Triclinic AlPOTe2Se from first principles

AlPOTe2Se was built from AlPSSe3 (P1) by replacing S by O, then replacing 66.7% of the Se by Te in an ordered pattern.

How was it computed?
The geometry is from r2SCAN (our DFT code, 500 eV cutoff). Single-point runs followed with the hybrid HSE06 (VASP). Values from PBEsol (our DFT code) follow a separate relaxation.

Computing times, on virtual CPUs of a shared AMD EPYC server
Method | k-points | One run
r2SCAN (our DFT code) | 5×5×5 | 96 s on 1 CPU
PBEsol (our DFT code) | 5×5×5 | 49 s on 1 CPU
r2SCAN+D3(BJ) (our DFT code) | 5×5×5 | 1.8 min on 2 CPUs
mBEEF (VASP) | 5×5×5 | not given
HSE06 (VASP) | 3×3×3 | not given
One run is the wall time to compute the 6-atom cell from scratch, at fixed geometry with those k-points, plus any analysis of its bands, orbitals and charges, which differs between methods.

Spin-orbit coupling is left out of the properties listed below, though the crystal holds Te. The formation energy's elemental references include orthorhombic P.

What does the calculation predict?
Method | Band gap (eV) | Formation energy (eV/atom) | Volume per atom (Å³) | Bulk modulus (GPa)
r2SCAN | 1.12 | −0.751 | 28.09 | n/a
HSE06 | 1.63 | n/a | n/a | n/a
PBEsol | 0.68 | −0.635 | 26.25 | 18

In r2SCAN the gap is direct; the valence edge is mainly Te p; the conduction edge is mainly Te p and P s.

What is known of its stability?
At 0 K, r2SCAN finds no imaginary vibration at the zone centre. Its r2SCAN energy of mixing from AlPOSe3 and AlPOTe3 in the P1 structure is +5 meV/atom.

Where are the atoms?
data_AlPOTe2Se
_symmetry_space_group_name_H-M 'P1'
_symmetry_Int_Tables_number 1
_cell_length_a 5.513
_cell_length_b 6.244
_cell_length_c 6.354
_cell_angle_alpha 61.67
_cell_angle_beta 64.7
_cell_angle_gamma 66.31
loop_
_atom_site_label
_atom_site_fract_x
_atom_site_fract_y
_atom_site_fract_z
Al1 0.0106 0.0296 0.9965
P1 0.2344 0.2422 0.2226
O1 0.1364 0.2286 0.0326
Te1 0.8417 0.1931 0.6088
Se1 0.5922 0.9215 0.3183
Te2 0.406 0.6098 0.0779